Computed properties of Ti6FeGa2 (P-62m)

Ti6FeGa2 was derived from Ti6CoGa2 (P-62m) by replacing Co by Fe.

How was it computed?
The geometry is from r2SCAN (our DFT code, 500 eV cutoff) under symmetry constraints. Values from the hybrid HSE06 (our DFT code), PBEsol (our DFT code) and the machine-learned potential MACE-MPA-0 follow a separate relaxation.

Computing times, on virtual CPUs of a shared Intel Xeon server
Method | k-points | One run
r2SCAN (our DFT code) | 5×5×10 | 92 s on 1 CPU
r2SCAN (GPAW) | 5×5×10 | not given
PBEsol (our DFT code) | 5×5×10 | 68 s on 1 CPU
r2SCAN+rVV10 (our DFT code) | 5×5×10 | 67 s on 1 CPU
HSE06 (our DFT code) | 5×5×10 | 1.9 min on 8 CPUs
MACE-MPA-0 | n/a | under 1 s on 1 CPU
One run is the wall time to compute the 9-atom cell from scratch, at fixed geometry with those k-points, plus any analysis of its bands, orbitals and charges, which differs between methods.

The properties listed below are for a state with no moment on Fe. HSE06 tends to make a metal's bands too wide and its moments too large, so a GGA is often nearer to measurement. The density of states is a broadened average over interpolated bands, and can be 20% or more from the value at the Fermi level itself.

What does the calculation predict?
Property | Method and value
Formation energy (eV/atom) | r2SCAN gives −0.321, HSE06 gives −0.219, PBEsol gives −0.376, MACE-MPA-0 gives −0.335
Volume per atom (Å³) | r2SCAN gives 15.80, HSE06 gives 15.75, PBEsol gives 15.41, MACE-MPA-0 gives 15.84
Bulk modulus (GPa) | MACE-MPA-0 gives 110
Density of states at E_F (states/eV per atom) | r2SCAN gives 1.14, HSE06 gives 0.80, PBEsol gives 1.27

It has no band gap in r2SCAN, and the states at the Fermi level are mainly Ti d. It has none in HSE06 either.

What is known of its stability?
At 0 K, MACE-MPA-0 finds it unstable, with imaginary vibration in a supercell of 36 atoms (down to 29i cm⁻¹).

Where are the atoms?
data_Ti6FeGa2
_symmetry_space_group_name_H-M 'P-62m'
_symmetry_Int_Tables_number 189
_cell_length_a 7.326
_cell_length_b 7.326
_cell_length_c 3.06
_cell_angle_alpha 90
_cell_angle_beta 90
_cell_angle_gamma 120
loop_
_atom_site_label
_atom_site_fract_x
_atom_site_fract_y
_atom_site_fract_z
Ti1 0 0.6081 0
Ti2 0 0.2512 0.5
Fe1 0 0 0
Ga1 0.3333 0.6667 0.5